Relaxed structures: HfSi5C4Ge2

Biaxial strain was applied to HfSi5C4Ge2 in the (100) plane. Positive strain is tensile. Indices refer to the conventional cell of the ordered crystal (Pmm2). The atoms and the rest of the lattice relaxed, so that the only stress is the imposed one.

HfSi5C4Ge2 (Pmm2), -1.6% biaxial strain in the (100) plane, relaxed in PBE (VASP):
{"group": "Pmm2", "cell": {"a": 3.339, "b": 3.421, "c": 14.867}, "sites": [["C", "1a", 0, 0, 0.3353], ["C", "1a", 0, 0, 0.6492], ["C", "1d", 0.5, 0.5, 0.2017], ["C", "1d", 0.5, 0.5, 0.4693], ["Ge", "1a", 0, 0, 0.0282], ["Ge", "1d", 0.5, 0.5, 0.8197], ["Hf", "1c", 0.5, 0, 0.5583], ["Si", "1b", 0, 0.5, 0.1349], ["Si", "1b", 0, 0.5, 0.4054], ["Si", "1b", 0, 0.5, 0.7052], ["Si", "1c", 0.5, 0, 0.2697], ["Si", "1c", 0.5, 0, 0.923]]}

HfSi5C4Ge2 (Pmm2), -0.8% biaxial strain in the (100) plane, relaxed in PBE (VASP):
{"group": "Pmm2", "cell": {"a": 3.366, "b": 3.398, "c": 14.988}, "sites": [["C", "1a", 0, 0, 0.3352], ["C", "1a", 0, 0, 0.6486], ["C", "1d", 0.5, 0.5, 0.2015], ["C", "1d", 0.5, 0.5, 0.4693], ["Ge", "1a", 0, 0, 0.0276], ["Ge", "1d", 0.5, 0.5, 0.8194], ["Hf", "1c", 0.5, 0, 0.5586], ["Si", "1b", 0, 0.5, 0.1352], ["Si", "1b", 0, 0.5, 0.4055], ["Si", "1b", 0, 0.5, 0.7058], ["Si", "1c", 0.5, 0, 0.2698], ["Si", "1c", 0.5, 0, 0.9236]]}

HfSi5C4Ge2 (Pmm2), +0.8% biaxial strain in the (100) plane, relaxed in PBE (VASP):
{"group": "Pmm2", "cell": {"a": 3.365, "b": 3.42, "c": 15.23}, "sites": [["C", "1a", 0, 0, 0.3526], ["C", "1a", 0, 0, 0.665], ["C", "1d", 0.5, 0.5, 0.5306], ["C", "1d", 0.5, 0.5, 0.7988], ["Ge", "1a", 0, 0, 0.9731], ["Ge", "1d", 0.5, 0.5, 0.181], ["Hf", "1b", 0, 0.5, 0.4408], ["Si", "1b", 0, 0.5, 0.0754], ["Si", "1b", 0, 0.5, 0.7302], ["Si", "1c", 0.5, 0, 0.2936], ["Si", "1c", 0.5, 0, 0.5943], ["Si", "1c", 0.5, 0, 0.8645]]}

HfSi5C4Ge2 (Pmm2), +1.6% biaxial strain in the (100) plane, relaxed in PBE (VASP):
{"group": "Pmm2", "cell": {"a": 3.348, "b": 3.447, "c": 15.351}, "sites": [["C", "1a", 0, 0, 0.3532], ["C", "1a", 0, 0, 0.665], ["C", "1d", 0.5, 0.5, 0.5307], ["C", "1d", 0.5, 0.5, 0.7989], ["Ge", "1a", 0, 0, 0.9735], ["Ge", "1d", 0.5, 0.5, 0.1814], ["Hf", "1b", 0, 0.5, 0.4406], ["Si", "1b", 0, 0.5, 0.0748], ["Si", "1b", 0, 0.5, 0.7301], ["Si", "1c", 0.5, 0, 0.2936], ["Si", "1c", 0.5, 0, 0.5943], ["Si", "1c", 0.5, 0, 0.8641]]}

HfSi5C4Ge2 (Pmm2), +1.6% biaxial strain in the (100) plane, other dimensions held, relaxed in PBE (VASP):
{"group": "Pmm2", "cell": {"a": 3.381, "b": 3.447, "c": 15.351}, "sites": [["C", "1a", 0, 0, 0.3531], ["C", "1a", 0, 0, 0.6649], ["C", "1d", 0.5, 0.5, 0.5302], ["C", "1d", 0.5, 0.5, 0.7988], ["Ge", "1a", 0, 0, 0.9733], ["Ge", "1d", 0.5, 0.5, 0.1811], ["Hf", "1b", 0, 0.5, 0.4408], ["Si", "1b", 0, 0.5, 0.0752], ["Si", "1b", 0, 0.5, 0.7301], ["Si", "1c", 0.5, 0, 0.2937], ["Si", "1c", 0.5, 0, 0.5942], ["Si", "1c", 0.5, 0, 0.8646]]}
